Crystal record: La2NiPtPd4B (I4mm)

This crystal was built from La2Pt2Pd4B (I4/mmm) by replacing 50% of the Pt by Ni in an ordered pattern.

We optimised the atoms and lattice with plane-wave r2SCAN in VASP, keeping the symmetry. For comparison we relaxed it with PBEsol (VASP) and the machine-learned potential MACE-MPA-0.

Computing times, on virtual CPUs of a shared AMD EPYC server
Method | k-points | One run
r2SCAN (VASP) | 8×8×8 | 5 min on 16 CPUs
PBEsol (VASP) | 8×8×8 | 2.8 min on 6 CPUs
MVS (VASP) | 8×8×8 | 16 min on 4 CPUs
MACE-MPA-0 | n/a | under 1 s on 1 CPU
One run is the wall time to compute the 9-atom cell from scratch, at fixed geometry with those k-points, plus any analysis of its bands, orbitals and charges, which differs between methods.

The properties listed below are for a state with no moment on Ni. The density of states is a broadened average over interpolated bands, and can be 20% or more from the value at the Fermi level itself.

The crystal is tetragonal (I4mm). Its primitive cell in POSCAR format:
La2NiPtPd4B
1.0
-3.0062 3.0062 4.2457
3.0062 -3.0062 4.2457
3.0062 3.0062 -4.2457
B Pd La Ni Pt
1 4 2 1 1
Direct
0.0094 0.0094 0
0.2607 0.2607 0.5245
0.7362 0.7362 0.4755
0.2607 0.7362 0
0.7362 0.2607 0
0.7484 0.2484 0.5
0.2484 0.7484 0.5
0.244 0.244 0
0.7559 0.7559 0

Property | r2SCAN | PBEsol | MACE-MPA-0
Formation energy (eV/atom) | −0.708 | −0.681 | −0.711
Volume per atom (Å³) | 17.05 | 16.48 | 17.33
Bulk modulus (GPa) | n/a | n/a | 118
Density of states within 0.4 eV of E_F (states/eV per atom) | 0.37 | 0.38 | n/a

It has no band gap in r2SCAN. r2SCAN in the program GPAW has no result, as it didn't converge within the allowed steps.

At 0 K, MACE-MPA-0 finds no imaginary vibration in a supercell of 72 atoms. Its r2SCAN energy of mixing from La2Pt2Pd4B and La2Ni2Pd4B in the I4/mmm structure is +4 meV/atom.